Computed properties of AuAg2Te2 (C2/m)

AuAg2Te2 was modelled from AuAg2S2 (C2/m) by replacing S by Te.

The geometry is from PBEsol (VASP, 450 eV cutoff) under symmetry constraints. Single-point runs followed with the hybrid HSE06 (VASP). Values from the machine-learned potential PET-OMat-S follow a separate relaxation.

Computing times, on virtual CPUs of a shared Intel Xeon server
Method | k-points | One run
PBEsol (VASP) | 7×7×5 | 3.5 min on 2 CPUs
r2SCAN-L (VASP) | 7×7×5 | 4.4 min on 2 CPUs
HSE06 (VASP) | 6×6×6 | 70 min on 16 CPUs
PET-OMat-S | n/a | under 1 s on 1 CPU
One run is the wall time to compute the 10-atom cell from scratch, at fixed geometry with those k-points, plus any analysis of its bands, orbitals and charges, which differs between methods. HSE06 (VASP) takes its exact exchange from every second k-point along each axis.

An atom moved by 0.9 Å as the cell relaxed, so its bonds may not be those that it was built with. The cell's proportions changed by 44% as it relaxed. HSE06 tends to make a metal's bands too wide and its moments too large, so a GGA is often nearer to measurement. The density of states is a broadened average over interpolated bands, and can be 20% or more from the value at the Fermi level itself.

The crystal is monoclinic (C2/m). Its primitive cell in POSCAR format:
AuAg2Te2
1.0
5.7713 -2.4888 -0.8835
5.7713 2.4888 -0.8835
-3.255 0 8.592
Te Ag Au
4 4 2
Direct
0.1297 0.1297 0.9935
0.8703 0.8703 0.0065
0.4452 0.4452 0.6663
0.5548 0.5548 0.3337
0.1309 0.1309 0.4897
0.8691 0.8691 0.5103
0.3016 0.3016 0.8457
0.6984 0.6984 0.1543
0.3005 0.3005 0.3264
0.6995 0.6995 0.6736

Property | PBEsol | HSE06 | PET-OMat-S
Formation energy (eV/atom) | 0.027 | n/a | −0.029
Volume per atom (Å³) | 23.25 | n/a | 25.33
Bulk modulus (GPa) | n/a | n/a | 32
Density of states at E_F (states/eV per atom) | 0.29 | 0.12 | n/a

It has no band gap in PBEsol. It has none in HSE06 either. r2SCAN in the program VASP has no result, as its relaxation didn't settle in 14 steps.

At 0 K, PET-OMat-S finds no imaginary vibration in a supercell of 40 atoms. In PBEsol it is unstable against its elements.